Crystal record: CoAgAl (I4mm)

The starting structure is that of Al (Fm-3m), with 1/3 of the Al replaced by Ag and 1/3 of the Al replaced by Co in one ordered arrangement.

The geometry is from PBE (VASP, 450 eV cutoff) under symmetry constraints. Single-point runs followed with MS2 (GPAW). Values from the machine-learned potential SevenNet-l3i5 and LDA (Quantum ESPRESSO) follow a separate relaxation.

Computing times, on virtual CPUs of a shared server
Method | k-points | One run
PBE (VASP) | 13×13×13 | not given
LDA (Quantum ESPRESSO) | 13×13×13 | 34 s on 4 CPUs
MS2 (GPAW) | 13×13×13 | not given
SevenNet-l3i5 | n/a | under 1 s on 1 CPU
One run is the wall time to compute the 3-atom cell from scratch, at fixed geometry with those k-points, plus any analysis of its bands, orbitals and charges, which differs between methods.

The density of states is a broadened average over interpolated bands, and can be 20% or more from the value at the Fermi level itself. The properties listed below are for a state with no moment on Co. The k-mesh alone can make changes of about 3% in the density of states, so its trend here is hardly resolved.

data_CoAgAl
_symmetry_space_group_name_H-M 'I4mm'
_symmetry_Int_Tables_number 107
_cell_length_a 2.921
_cell_length_b 2.921
_cell_length_c 9.848
_cell_angle_alpha 90
_cell_angle_beta 90
_cell_angle_gamma 90
loop_
_atom_site_label
_atom_site_fract_x
_atom_site_fract_y
_atom_site_fract_z
Al1 0 0 0.311
Co1 0 0 0.6873
Ag1 0 0 0.0016

At 0 K, PBE finds no imaginary vibration at the zone centre.

Property | PBE | SevenNet-l3i5 | MS2 | LDA
Formation energy (eV/atom) | −0.082 | −0.095 | n/a | −0.116
Bulk modulus (GPa) | 127 | 120 | n/a | n/a
Density of states within 0.4 eV of E_F (states/eV per atom) | 0.63 | n/a | 0.49 | 0.55
Shear modulus (GPa) | 57 | 48 | n/a | n/a